Relaxed structures: Cs3PtH5

In Cs3PtH5, one Cs atom in 12 (14-fold site) was replaced by K or Rb. All runs used one cell of 36 atoms, in which the atoms and the lattice relaxed.

Cs3PtH5 (P4/mbm), relaxed in HSE06 (VASP):
{"group": "P4/mbm", "cell": {"a": 8.228, "c": 6.266}, "sites": [["Cs", "2a", 0, 0, 0], ["Cs", "4h", 0.1833, 0.6833, 0.5], ["H", "2b", 0, 0, 0.5], ["H", "8k", 0.1014, 0.3986, 0.1846], ["Pt", "2d", 0, 0.5, 0]]}

Cs3PtH5 (P4/mbm), relaxed in SCAN+rVV10 (VASP):
{"group": "P4/mbm", "cell": {"a": 8.023, "c": 6.165}, "sites": [["Cs", "2a", 0, 0, 0], ["Cs", "4h", 0.1852, 0.6852, 0.5], ["H", "2b", 0, 0, 0.5], ["H", "8k", 0.1033, 0.3967, 0.1847], ["Pt", "2d", 0, 0.5, 0]]}

K substituting for Cs (14-fold site) in Cs3PtH5 (P4/mbm), 1 in 12, relaxed in HSE06 (VASP):
{"group": "I4/m", "cell": {"a": 11.636, "c": 12.397}, "sites": [["Cs", "2b", 0, 0, 0.5], ["Cs", "4c", 0, 0.5, 0], ["Cs", "16i", 0.0657, 0.7499, 0.2454], ["H", "4d", 0, 0.5, 0.25], ["H", "4e", 0, 0, 0.2246], ["H", "16i", 0.1466, 0.2445, 0.4065], ["H", "16i", 0.1505, 0.2517, 0.0929], ["K", "2a", 0, 0, 0], ["Pt", "8h", 0.2464, 0.752, 0.5]]}

K substituting for Cs (14-fold site) in Cs3PtH5 (P4/mbm), 1 in 12, relaxed in PBEsol (VASP):
{"group": "I4/m", "cell": {"a": 11.339, "c": 12.151}, "sites": [["Cs", "2b", 0, 0, 0.5], ["Cs", "4c", 0, 0.5, 0], ["Cs", "16i", 0.0653, 0.7496, 0.2461], ["H", "4d", 0, 0.5, 0.25], ["H", "4e", 0, 0, 0.2262], ["H", "16i", 0.1434, 0.2449, 0.4049], ["H", "16i", 0.1476, 0.2513, 0.0945], ["K", "2a", 0, 0, 0], ["Pt", "8h", 0.2468, 0.7521, 0.5]]}

K substituting for Cs (14-fold site) in Cs3PtH5 (P4/mbm), 1 in 12, relaxed in r2SCAN (VASP):
{"group": "I4/m", "cell": {"a": 11.515, "c": 12.378}, "sites": [["Cs", "2b", 0, 0, 0.5], ["Cs", "4c", 0, 0.5, 0], ["Cs", "16i", 0.0651, 0.7498, 0.2464], ["H", "4d", 0, 0.5, 0.25], ["H", "4e", 0, 0, 0.2252], ["H", "16i", 0.1457, 0.2452, 0.4067], ["H", "16i", 0.149, 0.2504, 0.0928], ["K", "2a", 0, 0, 0], ["Pt", "8h", 0.2474, 0.7516, 0.5]]}

K substituting for Cs (14-fold site) in Cs3PtH5 (P4/mbm), 1 in 12, relaxed in SCAN+rVV10 (VASP):
{"group": "I4/m", "cell": {"a": 11.341, "c": 12.237}, "sites": [["Cs", "2b", 0, 0, 0.5], ["Cs", "4c", 0, 0.5, 0], ["Cs", "16i", 0.0649, 0.7496, 0.2471], ["H", "4d", 0, 0.5, 0.25], ["H", "4e", 0, 0, 0.2258], ["H", "16i", 0.1447, 0.2459, 0.4068], ["H", "16i", 0.1487, 0.2495, 0.0926], ["K", "2a", 0, 0, 0], ["Pt", "8h", 0.248, 0.2482, 0.5]]}

Rb substituting for Cs (14-fold site) in Cs3PtH5 (P4/mbm), 1 in 12, relaxed in HSE06 (VASP):
{"group": "I4/m", "cell": {"a": 11.63, "c": 12.461}, "sites": [["Cs", "2b", 0, 0, 0.5], ["Cs", "4c", 0, 0.5, 0], ["Cs", "16i", 0.0662, 0.7498, 0.2483], ["H", "4d", 0, 0.5, 0.25], ["H", "4e", 0, 0, 0.239], ["H", "16i", 0.1481, 0.2475, 0.4071], ["H", "16i", 0.149, 0.2492, 0.0926], ["Pt", "8h", 0.2492, 0.7504, 0.5], ["Rb", "2a", 0, 0, 0]]}

Rb substituting for Cs (14-fold site) in Cs3PtH5 (P4/mbm), 1 in 12, relaxed in PBEsol (VASP):
{"group": "I4/m", "cell": {"a": 11.327, "c": 12.213}, "sites": [["Cs", "2b", 0, 0, 0.5], ["Cs", "4c", 0, 0.5, 0], ["Cs", "16i", 0.0658, 0.7496, 0.2489], ["H", "4d", 0, 0.5, 0.25], ["H", "4e", 0, 0, 0.2398], ["H", "16i", 0.1449, 0.2478, 0.4055], ["H", "16i", 0.1458, 0.2487, 0.0942], ["Pt", "8h", 0.2495, 0.7505, 0.5], ["Rb", "2a", 0, 0, 0]]}

Rb substituting for Cs (14-fold site) in Cs3PtH5 (P4/mbm), 1 in 12, relaxed in r2SCAN (VASP):
{"group": "I4/m", "cell": {"a": 11.509, "c": 12.438}, "sites": [["Cs", "2b", 0, 0, 0.5], ["Cs", "4c", 0, 0.5, 0], ["Cs", "16i", 0.0656, 0.7497, 0.2489], ["H", "4d", 0, 0.5, 0.25], ["H", "4e", 0, 0, 0.2392], ["H", "16i", 0.1471, 0.2479, 0.4072], ["H", "16i", 0.1474, 0.2483, 0.0925], ["Pt", "8h", 0.2498, 0.7502, 0.5], ["Rb", "2a", 0, 0, 0]]}

Rb substituting for Cs (14-fold site) in Cs3PtH5 (P4/mbm), 1 in 12, relaxed in SCAN+rVV10 (VASP):
{"group": "I4/m", "cell": {"a": 11.336, "c": 12.279}, "sites": [["Cs", "2b", 0, 0, 0.5], ["Cs", "4c", 0, 0.5, 0], ["Cs", "16i", 0.0644, 0.7496, 0.2497], ["H", "4d", 0, 0.5, 0.25], ["H", "4e", 0, 0, 0.2394], ["H", "16i", 0.1463, 0.2482, 0.4072], ["H", "16i", 0.1469, 0.2477, 0.0925], ["Pt", "8h", 0.2497, 0.2503, 0.5], ["Rb", "2a", 0, 0, 0]]}
